Al3In3PAs5 (P1)

This crystal was modelled from In6PAs5 (R3; itself made from InAs by substitution) by replacing 50% of the In by Al in an ordered pattern.

Method
We optimised the atoms and lattice with plane-wave HSE06 in VASP. For comparison we relaxed it with r2SCAN (VASP).

Computing times, on virtual CPUs of a shared Intel Xeon server
Method | k-points | One run
HSE06 (VASP) | 2×2×2 | 5.5 min on 8 CPUs
r2SCAN (VASP) | 5×5×5 | 2.6 min on 12 CPUs
MGGAC (VASP) | 5×5×5 | 3.3 min on 6 CPUs
B3LYP (VASP) | 3×3×3 | 7.2 min on 16 CPUs
One run is the wall time to compute the 12-atom cell from scratch, at fixed geometry with those k-points, plus any analysis of its bands, orbitals and charges, which differs between methods. Semilocal runs correct the energies, forces and stresses of HSE06 (VASP) for a coarse k-mesh, and a single run's time leaves them out.

The formation energy's elemental references include orthorhombic P. The HSE06 k-mesh is coarse, which can put its gap about 0.1 eV off.

Structure
Triclinic, P1 (No. 1), with a = 7.138 Å, b = 7.138 Å, c = 7.934 Å, α = 116.6°, β = 90.1°, γ = 119.9°
P (0.115, 0.244, 0.393)
As (0.935, 0.558, 0.856), (0.302, 0.243, 0.870), (0.459, 0.939, 0.383), (0.630, 0.937, 0.882), (0.809, 0.581, 0.366)
Al (0.836, 0.329, 0.492), (0.166, 0.006, 0.504), (0.670, 0.336, 0.998)
In (0.005, 0.005, 0.015), (0.327, 0.664, 0.998), (0.498, 0.661, 0.497)

Stability
At 0 K, the machine-learned potential PET-OMAD-S+D3(BJ) finds no imaginary vibration at the zone centre. Its HSE06 energy of mixing from In6PAs5 and Al6PAs5 in the R3 structure is +11 meV/atom.

Properties
Property | Method and value
Band gap (eV) | HSE06 gives 1.74, r2SCAN gives 1.42
Formation energy (eV/atom) | HSE06 gives −0.490, r2SCAN gives −0.502
Volume per atom (Å³) | HSE06 gives 24.99, r2SCAN gives 25.01

In HSE06 the gap is direct; the valence edge is mainly As p; the conduction edge is mainly As s and In s. The machine-learned potential PET-OMAD-S+D3(BJ) disagrees on the formation energy, giving −0.247 eV/atom. PBEsol in the program VASP disagrees on the formation energy, giving −0.312 eV/atom. The tight-binding model GFN1-xTB has no result, as it failed a test of convergence.